Relaxed structures: V2PdCu

In V2PdCu, one Cu atom in 8 was replaced by Zn or Ag. All runs used one cell of 32 atoms, in which the atoms and the lattice relaxed.

V2PdCu (P4/mmm), relaxed in HISS:
{"group": "P4/mmm", "cell": {"a": 3.611, "c": 3.995}, "sites": [["Cu", "1c", 0.5, 0.5, 0], ["Pd", "1a", 0, 0, 0], ["V", "2e", 0, 0.5, 0.5]]}

Zn substituting for Cu in V2PdCu (P4/mmm), 1 in 8, relaxed in r2SCAN:
{"group": "I4/mmm", "cell": {"a": 10.271, "c": 7.979}, "sites": [["Cu", "2b", 0, 0, 0.5], ["Cu", "4c", 0, 0.5, 0], ["Cu", "8h", 0.2494, 0.2494, 0], ["Pd", "8i", 0, 0.2501, 0], ["Pd", "8j", 0, 0.2507, 0.5], ["V", "16k", 0.1247, 0.3753, 0.25], ["V", "16m", 0.1259, 0.1259, 0.253], ["Zn", "2a", 0, 0, 0]]}

Zn substituting for Cu in V2PdCu (P4/mmm), 1 in 8, relaxed in PBEsol:
{"group": "I4/mmm", "cell": {"a": 10.205, "c": 7.938}, "sites": [["Cu", "2b", 0, 0, 0.5], ["Cu", "4c", 0, 0.5, 0], ["Cu", "8h", 0.2494, 0.2494, 0], ["Pd", "8i", 0, 0.2501, 0], ["Pd", "8j", 0, 0.2507, 0.5], ["V", "16k", 0.1247, 0.3753, 0.25], ["V", "16m", 0.1259, 0.1259, 0.2532], ["Zn", "2a", 0, 0, 0]]}

Zn substituting for Cu in V2PdCu (P4/mmm), 1 in 8, relaxed in r2SCAN+SOC:
{"group": "I4/mmm", "cell": {"a": 10.265, "c": 7.986}, "sites": [["Cu", "2b", 0, 0, 0.5], ["Cu", "4c", 0, 0.5, 0], ["Cu", "8h", 0.2494, 0.2494, 0], ["Pd", "8i", 0, 0.2501, 0], ["Pd", "8j", 0, 0.2508, 0.5], ["V", "16k", 0.1246, 0.3754, 0.25], ["V", "16m", 0.1259, 0.1259, 0.2531], ["Zn", "2a", 0, 0, 0]]}

Zn substituting for Cu in V2PdCu (P4/mmm), 1 in 8, relaxed in HSE06:
{"group": "I4/mmm", "cell": {"a": 10.249, "c": 8.004}, "sites": [["Cu", "2b", 0, 0, 0.5], ["Cu", "4c", 0, 0.5, 0], ["Cu", "8h", 0.2494, 0.2494, 0], ["Pd", "8i", 0, 0.25, 0], ["Pd", "8j", 0, 0.2507, 0.5], ["V", "16k", 0.1246, 0.3754, 0.25], ["V", "16m", 0.1258, 0.1258, 0.2531], ["Zn", "2a", 0, 0, 0]]}

Ag substituting for Cu in V2PdCu (P4/mmm), 1 in 8, relaxed in r2SCAN:
{"group": "I4/mmm", "cell": {"a": 10.327, "c": 7.96}, "sites": [["Ag", "2a", 0, 0, 0], ["Cu", "2b", 0, 0, 0.5], ["Cu", "4c", 0, 0.5, 0], ["Cu", "8h", 0.2492, 0.2492, 0], ["Pd", "8i", 0, 0.255, 0], ["Pd", "8j", 0, 0.2507, 0.5], ["V", "16k", 0.125, 0.375, 0.25], ["V", "16m", 0.1277, 0.1277, 0.2541]]}

Ag substituting for Cu in V2PdCu (P4/mmm), 1 in 8, relaxed in PBEsol:
{"group": "I4/mmm", "cell": {"a": 10.268, "c": 7.909}, "sites": [["Ag", "2a", 0, 0, 0], ["Cu", "2b", 0, 0, 0.5], ["Cu", "4c", 0, 0.5, 0], ["Cu", "8h", 0.2493, 0.2493, 0], ["Pd", "8i", 0, 0.2549, 0], ["Pd", "8j", 0, 0.2507, 0.5], ["V", "16k", 0.1248, 0.3752, 0.25], ["V", "16m", 0.1276, 0.1276, 0.2539]]}

Ag substituting for Cu in V2PdCu (P4/mmm), 1 in 8, relaxed in r2SCAN+SOC:
{"group": "I4/mmm", "cell": {"a": 10.322, "c": 7.966}, "sites": [["Ag", "2a", 0, 0, 0], ["Cu", "2b", 0, 0, 0.5], ["Cu", "4c", 0, 0.5, 0], ["Cu", "8h", 0.2492, 0.2492, 0], ["Pd", "8i", 0, 0.255, 0], ["Pd", "8j", 0, 0.2507, 0.5], ["V", "16k", 0.1249, 0.3751, 0.25], ["V", "16m", 0.1276, 0.1276, 0.2541]]}

Ag substituting for Cu in V2PdCu (P4/mmm), 1 in 8, relaxed in HSE06:
{"group": "I4/mmm", "cell": {"a": 10.294, "c": 7.995}, "sites": [["Ag", "2a", 0, 0, 0], ["Cu", "2b", 0, 0, 0.5], ["Cu", "4c", 0, 0.5, 0], ["Cu", "8h", 0.2493, 0.2493, 0], ["Pd", "8i", 0, 0.255, 0], ["Pd", "8j", 0, 0.2506, 0.5], ["V", "16k", 0.1257, 0.3743, 0.25], ["V", "16m", 0.1281, 0.1281, 0.2537]]}

Ag substituting for Cu in V2PdCu (P4/mmm), 1 in 8, relaxed in HISS:
{"group": "I4/mmm", "cell": {"a": 10.266, "c": 8.017}, "sites": [["Ag", "2a", 0, 0, 0], ["Cu", "2b", 0, 0, 0.5], ["Cu", "4c", 0, 0.5, 0], ["Cu", "8h", 0.2493, 0.2493, 0], ["Pd", "8i", 0, 0.2552, 0], ["Pd", "8j", 0, 0.2507, 0.5], ["V", "16k", 0.1262, 0.3738, 0.25], ["V", "16m", 0.1287, 0.1287, 0.2537]]}
